Computed properties of InGa6As6Sb (R3m)

The starting structure is that of GaAs (F-43m), with 1/7 of the As replaced by Sb and 1/7 of the Ga replaced by In in one ordered arrangement.

Method
Structure relaxed by r2SCAN in our DFT code. Relaxed separately: the hybrid HSE06 (our DFT code) and PBEsol (our DFT code).

Computing times, on virtual CPUs of a shared AMD EPYC server
Method | k-points | One run
r2SCAN (our DFT code) | 7×7×7 | 2.4 min on 2 CPUs
PBEsol (our DFT code) | 7×7×7 | 3.4 min on 1 CPU
MS-PBEl (VASP) | 7×7×7 | not given
HISS+SOC (our DFT code) | 4×4×4 | 4.2 min on 16 CPUs
HSE06 (our DFT code) | 7×7×7 | 1.8 min on 16 CPUs
One run is the wall time to compute the 14-atom cell from scratch, at fixed geometry with those k-points, plus any analysis of its bands, orbitals and charges, which differs between methods.

Spin-orbit coupling is left out of the properties listed below, though the crystal holds Sb. The hardness isn't simulated, but is estimated as 0.151 times the shear modulus, by Teter's empirical rule. In tests on known covalent crystals, that was typically within 20% of the measured hardness, and at times 50% off. It leaves out the hardening of real samples by alloying, dopants and other defects.

Structure
data_InGa6As6Sb
_symmetry_space_group_name_H-M 'R3m'
_symmetry_Int_Tables_number 160
_cell_length_a 4.1
_cell_length_b 4.1
_cell_length_c 70.455
_cell_angle_alpha 90
_cell_angle_beta 90
_cell_angle_gamma 120
loop_
_atom_site_label
_atom_site_fract_x
_atom_site_fract_y
_atom_site_fract_z
Ga1 0 0 0.0038
Ga2 0 0 0.7163
Ga3 0 0 0.429
Ga4 0 0 0.1417
Ga5 0 0 0.8543
Ga6 0 0 0.2854
As1 0 0 0.0385
As2 0 0 0.7512
As3 0 0 0.4639
As4 0 0 0.1766
As5 0 0 0.889
As6 0 0 0.6075
In1 0 0 0.57
Sb1 0 0 0.3229

In has 4 As at 2.57 to 2.64 Å.

Properties
Property | r2SCAN | HSE06 | PBEsol
Band gap (eV) | 0.00 | 0.27 | 0.00
Formation energy (eV/atom) | −0.387 | −0.389 | −0.244
Volume per atom (Å³) | 24.42 | 24.56 | 24.28
Bulk modulus (GPa) | 65 | n/a | 63
Vickers hardness estimate (GPa) | 6.1 | n/a | 5.5
Shear modulus (GPa) | 40 | n/a | 36

It has no band gap in r2SCAN.

Stability
At 0 K, PBEsol finds no imaginary vibration at the zone centre.